TaAl2O4 (Imma)

TaAl2O4 was built from VGa2O4 (Imma) by replacing V by Ta, then replacing Ga by Al.

Structure relaxed by r2SCAN in the program VASP. Relaxed separately: the machine-learned potential SevenNet-0.

Computing times, on virtual CPUs of a shared AMD EPYC server
Method | k-points | One run
r2SCAN (VASP) | 7×7×7 | 4.1 min on 4 CPUs
SevenNet-0 | n/a | under 1 s on 1 CPU
One run is the wall time to compute the 14-atom cell from scratch, at fixed geometry with those k-points, plus any analysis of its bands, orbitals and charges, which differs between methods.

A machine-learned potential finds that this structure, once disturbed, distorts and gains at least 105 meV per atom. The density of states is a broadened average over interpolated bands, and can be 20% or more from the value at the Fermi level itself.

Formation energy (eV/atom): r2SCAN gives −2.474, SevenNet-0 gives −2.330
Volume per atom (Å³): r2SCAN gives 10.16, SevenNet-0 gives 10.58
Density of states within 0.4 eV of E_F (states/eV per atom): r2SCAN gives 0.39

It has no band gap in r2SCAN, and the states at the Fermi level are mainly Ta d. The hybrid HSE06 in the program VASP has no result, as it failed a test of convergence.

At 0 K, SevenNet-0 finds it unstable against strain.

The crystal is orthorhombic (Imma). Its primitive cell in POSCAR format:
TaAl2O4
1.0
-2.7371 3.0441 4.2681
2.7371 -3.0441 4.2681
2.7371 3.0441 -4.2681
O Ta Al
8 2 4
Direct
0.7 0.2275 0.4726
0.3 0.7725 0.5274
0.2549 0.2275 0.0274
0.7451 0.7725 0.9726
0.7428 0.2284 0.9856
0.2572 0.7716 0.0144
0.7428 0.7572 0.5144
0.2572 0.2428 0.4856
0 0.5 0
0 0 0.5
0.5 0 0.5
0 0 0
0.3861 0.6361 0.75
0.6139 0.3639 0.25